Relaxed structures: Ti3Pt

In Ti3Pt, one Ti atom in 24 was replaced by Mo, Pb or Bi. All runs used one cell of 32 atoms, in which the atoms and the lattice relaxed.

Mo substituting for Ti in Ti3Pt (Pm-3n), 1 in 24, relaxed in r2SCAN:
{"group": "I-4m2", "cell": {"a": 10.039, "c": 10.036}, "sites": [["Mo", "2d", 0, 0.5, 0.75], ["Pt", "8i", 0, 0.2479, 0.8743], ["Pt", "8i", 0, 0.2516, 0.376], ["Ti", "2a", 0, 0, 0], ["Ti", "2b", 0, 0, 0.5], ["Ti", "2c", 0, 0.5, 0.25], ["Ti", "4e", 0, 0, 0.2508], ["Ti", "4f", 0, 0.5, 0.5071], ["Ti", "16j", 0.1243, 0.2498, 0.1244], ["Ti", "16j", 0.1254, 0.2497, 0.6257]]}

Mo substituting for Ti in Ti3Pt (Pm-3n), 1 in 24, relaxed in PBEsol:
{"group": "I-4m2", "cell": {"a": 9.954, "c": 9.963}, "sites": [["Mo", "2d", 0, 0.5, 0.75], ["Pt", "8i", 0, 0.2484, 0.8747], ["Pt", "8i", 0, 0.2511, 0.3755], ["Ti", "2a", 0, 0, 0], ["Ti", "2b", 0, 0, 0.5], ["Ti", "2c", 0, 0.5, 0.25], ["Ti", "4e", 0, 0, 0.2505], ["Ti", "4f", 0, 0.5, 0.5054], ["Ti", "16j", 0.1246, 0.2497, 0.1246], ["Ti", "16j", 0.125, 0.2502, 0.6255]]}

Mo substituting for Ti in Ti3Pt (Pm-3n), 1 in 24, relaxed in r2SCAN+SOC:
{"group": "I-4m2", "cell": {"a": 10.03, "c": 10.032}, "sites": [["Mo", "2d", 0, 0.5, 0.75], ["Pt", "8i", 0, 0.2479, 0.8743], ["Pt", "8i", 0, 0.2517, 0.3759], ["Ti", "2a", 0, 0, 0], ["Ti", "2b", 0, 0, 0.5], ["Ti", "2c", 0, 0.5, 0.25], ["Ti", "4e", 0, 0, 0.2508], ["Ti", "4f", 0, 0.5, 0.5069], ["Ti", "16j", 0.1244, 0.2499, 0.1244], ["Ti", "16j", 0.1253, 0.2498, 0.6257]]}

Pb substituting for Ti in Ti3Pt (Pm-3n), 1 in 24, relaxed in r2SCAN:
{"group": "I-4m2", "cell": {"a": 10.042, "c": 10.205}, "sites": [["Pb", "2d", 0, 0.5, 0.75], ["Pt", "8i", 0, 0.2421, 0.8807], ["Pt", "8i", 0, 0.2496, 0.376], ["Ti", "2a", 0, 0, 0], ["Ti", "2b", 0, 0, 0.5], ["Ti", "2c", 0, 0.5, 0.25], ["Ti", "4e", 0, 0, 0.2522], ["Ti", "4f", 0, 0.5, 0.0135], ["Ti", "16j", 0.1246, 0.2511, 0.1272], ["Ti", "16j", 0.1271, 0.2471, 0.6239]]}

Pb substituting for Ti in Ti3Pt (Pm-3n), 1 in 24, relaxed in PBEsol:
{"group": "I-4m2", "cell": {"a": 9.966, "c": 10.111}, "sites": [["Pb", "2d", 0, 0.5, 0.75], ["Pt", "8i", 0, 0.2424, 0.8801], ["Pt", "8i", 0, 0.2495, 0.3757], ["Ti", "2a", 0, 0, 0], ["Ti", "2b", 0, 0, 0.5], ["Ti", "2c", 0, 0.5, 0.25], ["Ti", "4e", 0, 0, 0.2522], ["Ti", "4f", 0, 0.5, 0.014], ["Ti", "16j", 0.1246, 0.2508, 0.1273], ["Ti", "16j", 0.1269, 0.2475, 0.6237]]}

Pb substituting for Ti in Ti3Pt (Pm-3n), 1 in 24, relaxed in r2SCAN+SOC:
{"group": "I-4m2", "cell": {"a": 10.034, "c": 10.193}, "sites": [["Pb", "2d", 0, 0.5, 0.75], ["Pt", "8i", 0, 0.2421, 0.8806], ["Pt", "8i", 0, 0.2497, 0.3759], ["Ti", "2a", 0, 0, 0], ["Ti", "2b", 0, 0, 0.5], ["Ti", "2c", 0, 0.5, 0.25], ["Ti", "4e", 0, 0, 0.2523], ["Ti", "4f", 0, 0.5, 0.013], ["Ti", "16j", 0.1247, 0.251, 0.1271], ["Ti", "16j", 0.1269, 0.2471, 0.6239]]}

Bi substituting for Ti in Ti3Pt (Pm-3n), 1 in 24, relaxed in r2SCAN:
{"group": "I-4m2", "cell": {"a": 10.057, "c": 10.202}, "sites": [["Bi", "2d", 0, 0.5, 0.75], ["Pt", "8i", 0, 0.2399, 0.881], ["Pt", "8i", 0, 0.2496, 0.3757], ["Ti", "2a", 0, 0, 0], ["Ti", "2b", 0, 0, 0.5], ["Ti", "2c", 0, 0.5, 0.25], ["Ti", "4e", 0, 0, 0.2523], ["Ti", "4f", 0, 0.5, 0.0132], ["Ti", "16j", 0.1246, 0.2512, 0.1271], ["Ti", "16j", 0.1272, 0.2465, 0.6236]]}

Bi substituting for Ti in Ti3Pt (Pm-3n), 1 in 24, relaxed in PBEsol:
{"group": "I-4m2", "cell": {"a": 9.98, "c": 10.108}, "sites": [["Bi", "2d", 0, 0.5, 0.75], ["Pt", "8i", 0, 0.2404, 0.8804], ["Pt", "8i", 0, 0.2495, 0.3755], ["Ti", "2a", 0, 0, 0], ["Ti", "2b", 0, 0, 0.5], ["Ti", "2c", 0, 0.5, 0.25], ["Ti", "4e", 0, 0, 0.2522], ["Ti", "4f", 0, 0.5, 0.0138], ["Ti", "16j", 0.1245, 0.2509, 0.1272], ["Ti", "16j", 0.1271, 0.247, 0.6234]]}

Bi substituting for Ti in Ti3Pt (Pm-3n), 1 in 24, relaxed in r2SCAN+SOC:
{"group": "I-4m2", "cell": {"a": 10.051, "c": 10.189}, "sites": [["Bi", "2d", 0, 0.5, 0.75], ["Pt", "8i", 0, 0.2397, 0.881], ["Pt", "8i", 0, 0.2496, 0.3758], ["Ti", "2a", 0, 0, 0], ["Ti", "2b", 0, 0, 0.5], ["Ti", "2c", 0, 0.5, 0.25], ["Ti", "4e", 0, 0, 0.2525], ["Ti", "4f", 0, 0.5, 0.0129], ["Ti", "16j", 0.1246, 0.2512, 0.127], ["Ti", "16j", 0.1272, 0.2465, 0.6236]]}
